Orthorhombic La3In2 from first principles

The starting structure is a calculated one from the Alexandria database (agm003287383).

Method
Structure relaxed by r2SCAN in the program VASP. Also run on that structure: the hybrid HSE06 (VASP). Relaxed separately: PBEsol (Quantum ESPRESSO) and the machine-learned potential MACE-MPA-0.

Computing times, on virtual CPUs of a shared AMD EPYC server
Method | k-points | One run
r2SCAN (VASP) | 8×8×8 | not given
PBEsol (Quantum ESPRESSO) | 8×8×8 | 4.5 min on 8 CPUs
mBEEF (VASP) | 8×8×8 | not given
HSE06 (VASP) | 8×8×8 | not given
MACE-MPA-0 | n/a | under 1 s on 1 CPU
One run is the wall time to compute the 5-atom cell from scratch, at fixed geometry with those k-points, plus any analysis of its bands, orbitals and charges, which differs between methods. HSE06 (VASP) takes its exact exchange from every second k-point along each axis.

HSE06 tends to make a metal's bands too wide and its moments too large, so a GGA is often nearer to measurement. The density of states is a broadened average over interpolated bands, and can be 20% or more from the value at the Fermi level itself.

Structure
data_La3In2
_symmetry_space_group_name_H-M 'Immm'
_symmetry_Int_Tables_number 71
_cell_length_a 5.324
_cell_length_b 7.433
_cell_length_c 8.144
_cell_angle_alpha 90
_cell_angle_beta 90
_cell_angle_gamma 90
loop_
_atom_site_label
_atom_site_fract_x
_atom_site_fract_y
_atom_site_fract_z
In1 0 0.1992 0.5
La1 0 0 0
La2 0 0.5 0.193

Stability
At 0 K, MACE-MPA-0 finds it unstable, with imaginary vibration in a supercell of 40 atoms (down to 31i cm⁻¹).

Properties
Formation energy (eV/atom): r2SCAN gives −0.562, PBEsol gives −0.438, MACE-MPA-0 gives −0.423
Volume per atom (Å³): r2SCAN gives 32.23, PBEsol gives 30.53, MACE-MPA-0 gives 32.37
Bulk modulus (GPa): MACE-MPA-0 gives 38
Density of states at E_F (states/eV per atom): r2SCAN gives 0.78, HSE06 gives 0.62, PBEsol gives 0.87

It has no band gap in r2SCAN, and the states at the Fermi level are mainly La d. It has none in HSE06 either.